Relaxed structures: NbWS2Se2

One point defect at a time was put into NbWS2Se2: Se vacancy; Nb vacancy; Li interstitial. The perfect cell has 24 atoms. Its lattice was held, and the atoms relaxed.

A neutral Nb vacancy in NbWS2Se2 (P-6m2), 24-atom cell, relaxed in PBE+D3(BJ) (VASP):
{"group": "P-6m2", "cell": {"a": 6.55, "c": 12.41}, "sites": [["Nb", "3j", 0.0095, 0.5048, 0], ["S", "2g", 0, 0, 0.3768], ["S", "6n", 0.5001, 0.0003, 0.3765], ["Se", "2i", "2/3", "1/3", 0.1363], ["Se", "6n", 0.1653, 0.3305, 0.1393], ["W", "1f", "2/3", "1/3", 0.5], ["W", "3k", 0.1668, 0.3336, 0.5]]}

A neutral Li interstitial in NbWS2Se2 (P-6m2), 24-atom cell, relaxed in PBE+D3(BJ) (VASP):
{"group": "P3m1", "cell": {"a": 6.55, "c": 12.41}, "sites": [["Li", "1b", "1/3", "2/3", 0.741], ["Nb", "1b", "1/3", "2/3", 0.0019], ["Nb", "3d", 0.3267, 0.1633, 0.0027], ["S", "1c", "2/3", "1/3", 0.364], ["S", "1c", "2/3", "1/3", 0.6129], ["S", "3d", 0.1651, 0.3302, 0.6114], ["S", "3d", 0.1668, 0.3335, 0.3648], ["Se", "1a", 0, 0, 0.144], ["Se", "1a", 0, 0, 0.8594], ["Se", "3d", 0.5, 0, 0.1405], ["Se", "3d", 0.5032, 0.0064, 0.8632], ["W", "1b", "1/3", "2/3", 0.4879], ["W", "3d", 0.3355, 0.1677, 0.4882]]}
